Tetragonal LaZnGe from first principles

LaZnGe was built from LaZnAl (P4/nmm) by replacing Al by Ge.

Structure relaxed by r2SCAN in our DFT code. Relaxed separately: the hybrid HSE06 (our DFT code).

Computing times, on virtual CPUs of a shared AMD EPYC server
Method | k-points | One run
r2SCAN (our DFT code) | 8×8×5 | 40 s on 1 CPU
revTPSS (VASP) | 8×8×5 | not given
HISS (our DFT code) | 7×7×4 | 60 s on 4 CPUs
HSE06 (our DFT code) | 7×7×4 | 78 s on 4 CPUs
One run is the wall time to compute the 6-atom cell from scratch, at fixed geometry with those k-points, plus any analysis of its bands, orbitals and charges, which differs between methods.

The plasma energy is the unscreened one, from the bands' slopes on the Fermi surface, which was sampled on a fine grid of its own, and not on the k-mesh. It is not the plasmon's energy, which is shifted by transitions between bands. Among metals that have been measured, Drude fits to optical data mostly come within 10% of such values for simple and noble metals. They are up to about 40% lower for transition metals and their compounds, and lower still for strongly correlated ones. The mean over directions is a root mean square, and can be far from the value in any one direction: here the values in the basal plane and along c differ by a factor of up to 2.2. The product ρλ of resistivity and mean free path follows from the Fermi surface alone, which was sampled on a fine grid of its own, and not on the k-mesh. It assumes one mean free path λ for all electrons, and gives neither ρ nor λ by itself. The smaller it is, the less resistivity a thin film's or wire's surfaces add. As a guide to real films it is rough: among metals that have been measured, fits to resistivity against thickness match it for some, and are larger for most, at times tenfold. The mean over directions is a harmonic one, and can be far from the value in any one direction: here the values in the basal plane and along c differ by a factor of up to 2.8. HSE06 tends to make a metal's bands too wide and its moments too large, so a GGA is often nearer to measurement.

The crystal is tetragonal (P4/nmm). Its primitive cell in POSCAR format:
LaZnGe
1.0
4.5363 0 0
0 4.5363 0
0 0 7.0774
Ge Zn La
2 2 2
Direct
0 0 0
0.5 0.5 0
0.5 0 0.7839
0 0.5 0.2161
0.5 0 0.3022
0 0.5 0.6978

Formation energy (eV/atom): r2SCAN gives −0.433, HSE06 gives −0.446
Volume per atom (Å³): r2SCAN gives 24.27, HSE06 gives 24.44
Drude plasma energy (mean over directions), in eV: r2SCAN gives 3.31
Resistivity times mean free path, ρλ (mean over directions), in 10⁻¹⁶ Ω m²: r2SCAN gives 16.6

It has no band gap in r2SCAN. It has none in HISS or HSE06 either. WC in the program GPAW has no result, as it didn't converge within the allowed steps. r2SCAN-L in the program VASP has no result, as it failed a test of convergence.

A sample of this composition has been made, with a cell that fits P63/mmc (Pani et al., 2009).

At 0 K, PBEsol in our DFT code finds an imaginary vibration in a supercell of 108 atoms, which may only come from too few k-points, though PBEsol in the program VASP finds no imaginary vibration at the zone centre.